PbZr2SnO8 (Cmm2)

PbZr2SnO8 was modelled from PbSn3O8 (Cmmm; itself made from SnO2 by substitution) by replacing 66.7% of the Sn by Zr in an ordered pattern.

VASP relaxed the cell in PBEsol, with PBE PAW potentials (O, Zr_sv, Sn_d, Pb_d), a 520 eV cutoff, Gaussian smearing of 0.02 eV. That geometry also served for TPSS (VASP). A copy was also relaxed with the machine-learned potential SevenNet-0+D3(BJ).

Computing times, on virtual CPUs of a shared server
Method | k-points | One run
PBEsol (VASP) | 5×5×4 | 4 min on 1 CPU
TPSS (VASP) | 5×5×4 | 6 min on 1 CPU
SevenNet-0+D3(BJ) | n/a | under 1 s on 1 CPU
One run is the wall time to compute the 12-atom cell from scratch, at fixed geometry with those k-points, plus any analysis of its bands, orbitals and charges, which differs between methods.

Spin-orbit coupling is left out of the properties listed below, though the crystal holds Pb.

The crystal is orthorhombic (Cmm2). Its primitive cell in POSCAR format:
PbZr2SnO8
1.0
3.4415 -3.4361 0
3.4415 3.4361 0
0 0 6.5881
O Zr Sn Pb
8 2 1 1
Direct
0.1969 0.1969 0.2584
0.8031 0.8031 0.2584
0.687 0.313 0.999
0.313 0.687 0.999
0.2012 0.2012 0.7395
0.7988 0.7988 0.7395
0.6938 0.3062 0.5023
0.3062 0.6938 0.5023
0.5 0.5 0.256
0 0 0.5
0.5 0.5 0.748
0 0 0.9975

Property | PBEsol | SevenNet-0+D3(BJ) | TPSS
Band gap (eV) | 1.39 | n/a | 1.56
Formation energy (eV/atom) | −2.381 | −2.337 | n/a
Volume per atom (Å³) | 12.98 | 13.25 | n/a
Bulk modulus (GPa) | n/a | 170 | n/a

In PBEsol the gap is direct; the valence edge is mainly O p; the conduction edge is mainly Pb s and O p.

At 0 K, SevenNet-0+D3(BJ) finds no imaginary vibration in a supercell of 48 atoms. Its PBEsol energy of mixing from PbSn3O8 and PbZr3O8 in the Cmmm structure is +22 meV/atom.